Crystal record: Mg2ZnCdO4 (P1)

This crystal was derived from Mg2ZnGeO4 (C2/m; itself made from MgZnO2 by substitution) by replacing Ge by Cd, then rearranging the Mg and Zn atoms into a pattern of space group P1.

r2SCAN: meta-GGA DFT (VASP), gave the structure
HSE06: hybrid DFT (VASP), at the r2SCAN geometry
PBEsol: plane-wave DFT (GPAW), relaxed for itself

Computing times, on virtual CPUs of a shared Intel Xeon server
Method | k-points | One run
r2SCAN (VASP) | 6×5×5 | not given
PBEsol (GPAW) | 6×5×5 | 8.7 min on 8 CPUs
SCAN (VASP) | 6×5×5 | not given
B1WC (VASP) | 3×3×3 | not given
HSE06 (VASP) | 3×3×3 | not given
One run is the wall time to compute the 16-atom cell from scratch, at fixed geometry with those k-points, plus any analysis of its bands, orbitals and charges, which differs between methods.

Optical values are for the mean permittivity over polarisations, from direct transitions, broadened by 0.1 eV or more, and lack excitons, local fields and phonons. They have a k-mesh of their own (8×8×8), which can leave them a few per cent off. For HSE06 they come from the transitions of r2SCAN, all moved by the difference between the direct gaps, which can jump by a few tenths of an eV where that gap changes its k-point or its bands. The onset of absorption is not the band gap. In tests on known crystals, it was typically 23% too low in PBEsol and 8% too low in r2SCAN, but 9% too high with the hybrid HSE06.

The crystal is triclinic (P1). Its primitive cell in extended XYZ format, in Å:
16
Lattice="-5.1293 1.5335 -0.005 -0.0006 6.1319 -0.003 0.9373 -3.0635 -5.2988" pbc="T T T"
O -3.711 4.587 -0.606
O -3.7 1.548 -0.581
O -0.465 -0.024 -4.732
O -0.471 3.099 -4.738
O -3.124 -0.009 -3.389
O -3.1 3.074 -3.365
O -1.106 4.605 -1.944
O -1.068 1.53 -1.868
Mg -2.349 6.132 -1.305
Mg -2.329 3.068 -1.305
Mg -1.859 -1.532 -3.999
Mg -4.174 0.004 -5.302
Zn -1.853 1.532 -4
Zn -0.004 4.601 -0.007
Cd 0.442 3.06 -2.66
Cd 0.462 0.005 -2.65

At 0 K, the machine-learned potential SevenNet-0 finds no imaginary vibration in a supercell of 32 atoms.

Band gap (eV): r2SCAN gives 2.29, HSE06 gives 3.27, PBEsol gives 1.63
Formation energy (eV/atom): r2SCAN gives −2.163, PBEsol gives −1.943
Volume per atom (Å³): r2SCAN gives 10.42, PBEsol gives 10.39
Onset of strong absorption (10 per μm), in eV: r2SCAN gives 3.82, HSE06 gives 4.51, PBEsol gives 3.30

In r2SCAN the gap is indirect; the valence edge is mainly O p. VdW-DF2 in the program VASP disagrees on the volume per atom, giving 11.31 Å³.